Relaxed structures: In7GaTe4Se4

In In7GaTe4Se4, one Te atom in 8 (site 1 of 4) was replaced by P, S or Bi. All runs used one cell of 32 atoms, in which the atoms and the lattice relaxed.

P substituting for Te (site 1 of 4) in In7GaTe4Se4 (Pm), 1 in 8, relaxed in r2SCAN+D3(BJ):
32
Lattice="-7.1713 4.1466 0.0686 7.1713 4.1466 -0.0686 0.161 4.1466 -16.874" pbc="T T T"
Ga 4.892 8.294 -15.462
In 1.349 6.22 -15.426
Ga -2.279 8.292 -15.394
In 1.337 10.366 -15.408
Se -1.17 6.22 -14.378
Se -1.182 10.366 -14.368
Se -4.505 8.293 -14.251
Se 2.666 8.293 -14.319
Te 1.293 6.22 -11.318
Te 1.272 10.366 -11.295
Se -2.291 4.138 -11.083
Se -2.291 8.302 -11.083
In -3.418 6.22 -9.874
In 3.748 6.22 -9.893
In 0.047 4.159 -9.849
In 0.047 8.281 -9.849
In 0.212 4.325 -7.072
In -3.416 6.22 -7.094
In 3.581 6.22 -7.096
In 0.212 8.115 -7.072
P 1.367 6.22 -5.923
Te -2.224 4.136 -5.681
Te -5.855 6.22 -5.749
Te -2.224 8.304 -5.681
Te 2.343 4.169 -2.752
Te -4.828 4.124 -2.684
Se -1.287 2.073 -2.388
Se -1.304 6.22 -2.4
In 1.124 2.073 -1.328
In 1.089 6.22 -1.305
In -2.427 4.145 -1.161
In 4.744 4.148 -1.23

P substituting for Te (site 1 of 4) in In7GaTe4Se4 (Pm), 1 in 8, relaxed in rVV10:
32
Lattice="-7.3309 4.2376 0.0696 7.3309 4.2376 -0.0696 0.1678 4.2376 -16.8006" pbc="T T T"
Ga 5.015 8.477 -15.355
In 1.377 6.356 -15.321
Ga -2.315 8.474 -15.286
In 1.365 10.594 -15.301
Se -1.188 6.356 -14.235
Se 2.731 8.476 -14.2
Se -1.201 10.594 -14.225
Se -4.6 8.475 -14.13
Te 1.318 6.356 -11.329
Te 1.292 10.594 -11.303
Se -2.344 4.228 -11.11
Se -2.344 8.485 -11.11
In -3.497 6.356 -9.877
In 3.83 6.356 -9.885
In 0.039 4.253 -9.841
In 0.039 8.46 -9.841
In 0.222 4.434 -7.014
In -3.49 6.356 -7.042
In 3.649 6.356 -7.033
In 0.222 8.279 -7.014
P 1.398 6.356 -5.824
Te -5.989 6.356 -5.687
Te -2.272 4.227 -5.607
Te -2.272 8.486 -5.607
Te 2.401 4.264 -2.783
Te -4.93 4.211 -2.714
Se -1.329 6.356 -2.462
Se -1.308 2.119 -2.449
In 1.149 2.119 -1.349
In 4.864 4.24 -1.253
In 1.105 6.356 -1.323
In -2.466 4.236 -1.184

S substituting for Te (site 1 of 4) in In7GaTe4Se4 (Pm), 1 in 8, relaxed in r2SCAN+D3(BJ):
32
Lattice="-7.1136 4.1126 0.055 7.1136 4.1126 -0.055 0.1275 4.1126 -17.3032" pbc="T T T"
In 1.304 6.169 -15.827
Ga -2.293 8.225 -15.794
Ga 4.821 8.226 -15.849
In 1.294 10.282 -15.807
Se -1.194 6.169 -14.752
Se 2.609 8.225 -14.688
Se -1.205 10.282 -14.742
Se -4.505 8.226 -14.633
Te 1.27 6.169 -11.621
Te 1.25 10.282 -11.574
Se -2.286 4.105 -11.344
Se -2.286 8.233 -11.344
In 3.682 6.169 -10.152
In 0.047 4.136 -10.117
In -3.416 6.169 -10.12
In 0.047 8.201 -10.117
In 3.634 6.169 -7.359
In 0.142 4.192 -7.347
In -3.414 6.169 -7.343
In 0.142 8.146 -7.347
S 1.327 6.169 -6.281
Te -5.805 6.169 -5.881
Te -2.235 4.121 -5.835
Te -2.235 8.216 -5.835
Te -4.779 4.094 -2.675
Te 2.334 4.131 -2.73
Se -1.279 2.056 -2.387
Se -1.29 6.169 -2.389
In 1.111 2.056 -1.293
In 1.087 6.169 -1.267
In 4.709 4.115 -1.181
In -2.405 4.11 -1.126

S substituting for Te (site 1 of 4) in In7GaTe4Se4 (Pm), 1 in 8, relaxed in rVV10:
32
Lattice="-7.2841 4.2122 0.0569 7.2841 4.2122 -0.0569 0.1368 4.2122 -17.0722" pbc="T T T"
In 1.332 6.318 -15.578
Ga 4.951 8.426 -15.594
In 1.317 10.531 -15.553
Ga -2.333 8.423 -15.537
Se -1.216 6.318 -14.468
Se -1.231 10.531 -14.456
Se -4.611 8.424 -14.374
Se 2.673 8.425 -14.431
Te 1.309 6.318 -11.534
Te 1.283 10.531 -11.48
Se -2.336 4.204 -11.273
Se -2.336 8.432 -11.273
In 3.781 6.318 -10.056
In 0.048 4.241 -10.023
In -3.488 6.318 -10.027
In 0.048 8.396 -10.023
In 0.15 4.305 -7.203
In -3.487 6.318 -7.196
In 3.729 6.318 -7.207
In 0.15 8.331 -7.203
S 1.368 6.318 -6.118
Te -2.28 4.224 -5.668
Te -5.946 6.318 -5.739
Te -2.28 8.412 -5.668
Te 2.387 4.238 -2.77
Te -4.897 4.187 -2.713
Se -1.328 6.318 -2.453
Se -1.308 2.106 -2.449
In 1.134 2.106 -1.327
In 1.095 6.318 -1.297
In -2.456 4.208 -1.156
In 4.828 4.217 -1.213

Bi substituting for Te (site 1 of 4) in In7GaTe4Se4 (Pm), 1 in 8, spin-polarized, relaxed in r2SCAN+D3(BJ):
32
Lattice="-7.1361 4.111 -0.0034 7.1361 4.111 0.0034 -0.0051 4.111 -17.5122" pbc="T T T"
In 1.22 6.166 -15.972
Ga -2.368 8.221 -15.988
Ga 4.768 8.223 -15.985
In 1.227 10.277 -15.978
Se -1.29 6.166 -14.926
Se -4.597 8.222 -14.857
Se 2.539 8.222 -14.854
Se -1.284 10.277 -14.932
Te 1.163 6.166 -11.79
Te 1.167 10.277 -11.765
Se -2.413 4.11 -11.545
Se -2.413 8.223 -11.545
In -0.079 4.116 -10.317
In -3.55 6.166 -10.309
In 3.575 6.166 -10.302
In -0.079 8.217 -10.317
In 0.021 4.218 -7.554
In 0.021 8.115 -7.554
In -3.572 6.166 -7.521
In 3.419 6.166 -7.517
Te -2.379 4.091 -6.054
Te -5.994 6.166 -6.096
Te -2.379 8.242 -6.054
Bi 1.14 6.166 -5.7
Te -4.698 4.12 -2.664
Te 2.438 4.102 -2.661
Se -1.204 2.055 -2.386
Se -1.197 6.166 -2.377
In 1.157 2.055 -1.227
In 1.176 6.166 -1.232
In -2.322 4.11 -1.112
In 4.814 4.112 -1.108

Bi substituting for Te (site 1 of 4) in In7GaTe4Se4 (Pm), 1 in 8, spin-polarized, relaxed in rVV10:
32
Lattice="-7.3269 4.2123 0.0036 7.3269 4.2123 -0.0036 0.0117 4.2123 -17.2448" pbc="T T T"
In 1.254 6.318 -15.684
Ga -2.406 8.422 -15.7
Ga 4.921 8.427 -15.704
In 1.263 10.531 -15.674
Se -1.309 6.318 -14.61
Se -4.703 8.429 -14.565
Se 2.624 8.421 -14.568
Se -1.305 10.531 -14.615
Te 1.211 6.318 -11.672
Te 1.218 10.531 -11.657
Se -2.471 8.426 -11.453
Se 4.856 8.423 -11.457
In -0.08 4.213 -10.216
In -3.624 6.318 -10.181
In 3.692 6.318 -10.175
In -0.08 8.424 -10.216
In 0.031 4.312 -7.402
In 0.031 8.325 -7.402
In -3.644 6.318 -7.335
In 3.5 6.318 -7.333
Te -2.413 4.184 -5.873
Te -6.138 6.318 -5.919
Te -2.413 8.452 -5.873
Bi 1.157 6.318 -5.519
Te -4.833 4.219 -2.695
Te 2.494 4.206 -2.698
Se -1.243 2.106 -2.462
Se -1.224 6.318 -2.444
In 1.164 2.106 -1.262
In -2.375 4.211 -1.151
In 4.952 4.214 -1.154
In 1.194 6.318 -1.245
